Relaxed structures: Pt3Cu2

Hydrostatic pressure was applied to Pt3Cu2. The atoms and the lattice relaxed at each pressure.

Pt3Cu2 (R-3m), relaxed in PBEsol:
{"group": "R-3m", "cell": {"a": 2.706, "c": 32.494}, "sites": [["Cu", "6c", 0, 0, 0.3986], ["Pt", "3a", 0, 0, 0], ["Pt", "6c", 0, 0, 0.2034]]}

Pt3Cu2 (R-3m), relaxed in HSE06:
{"group": "R-3m", "cell": {"a": 2.713, "c": 33.019}, "sites": [["Cu", "6c", 0, 0, 0.3986], ["Pt", "3a", 0, 0, 0], ["Pt", "6c", 0, 0, 0.2034]]}

Pt3Cu2 (R-3m), at 5 GPa, relaxed in r2SCAN:
{"group": "R-3m", "cell": {"a": 2.704, "c": 32.393}, "sites": [["Cu", "6c", 0, 0, 0.3984], ["Pt", "3a", 0, 0, 0], ["Pt", "6c", 0, 0, 0.2038]]}

Pt3Cu2 (R-3m), at 5 GPa, relaxed in PBEsol:
{"group": "R-3m", "cell": {"a": 2.69, "c": 32.238}, "sites": [["Cu", "6c", 0, 0, 0.3985], ["Pt", "3a", 0, 0, 0], ["Pt", "6c", 0, 0, 0.2034]]}

Pt3Cu2 (R-3m), at 5 GPa, relaxed in HSE06:
{"group": "R-3m", "cell": {"a": 2.696, "c": 32.691}, "sites": [["Cu", "6c", 0, 0, 0.3985], ["Pt", "3a", 0, 0, 0], ["Pt", "6c", 0, 0, 0.2034]]}

Pt3Cu2 (R-3m), at 10 GPa, relaxed in r2SCAN:
{"group": "R-3m", "cell": {"a": 2.689, "c": 32.149}, "sites": [["Cu", "6c", 0, 0, 0.3984], ["Pt", "3a", 0, 0, 0], ["Pt", "6c", 0, 0, 0.2037]]}

Pt3Cu2 (R-3m), at 10 GPa, relaxed in PBEsol:
{"group": "R-3m", "cell": {"a": 2.675, "c": 32.008}, "sites": [["Cu", "6c", 0, 0, 0.3985], ["Pt", "3a", 0, 0, 0], ["Pt", "6c", 0, 0, 0.2035]]}

Pt3Cu2 (R-3m), at 10 GPa, relaxed in HSE06:
{"group": "R-3m", "cell": {"a": 2.681, "c": 32.405}, "sites": [["Cu", "6c", 0, 0, 0.3985], ["Pt", "3a", 0, 0, 0], ["Pt", "6c", 0, 0, 0.2034]]}

Pt3Cu2 (R-3m), at 20 GPa, relaxed in r2SCAN:
{"group": "R-3m", "cell": {"a": 2.662, "c": 31.733}, "sites": [["Cu", "6c", 0, 0, 0.3984], ["Pt", "3a", 0, 0, 0], ["Pt", "6c", 0, 0, 0.2037]]}

Pt3Cu2 (R-3m), at 20 GPa, relaxed in PBEsol:
{"group": "R-3m", "cell": {"a": 2.65, "c": 31.61}, "sites": [["Cu", "6c", 0, 0, 0.3985], ["Pt", "3a", 0, 0, 0], ["Pt", "6c", 0, 0, 0.2035]]}

Pt3Cu2 (R-3m), at 20 GPa, relaxed in HSE06:
{"group": "R-3m", "cell": {"a": 2.655, "c": 31.928}, "sites": [["Cu", "6c", 0, 0, 0.3985], ["Pt", "3a", 0, 0, 0], ["Pt", "6c", 0, 0, 0.2034]]}
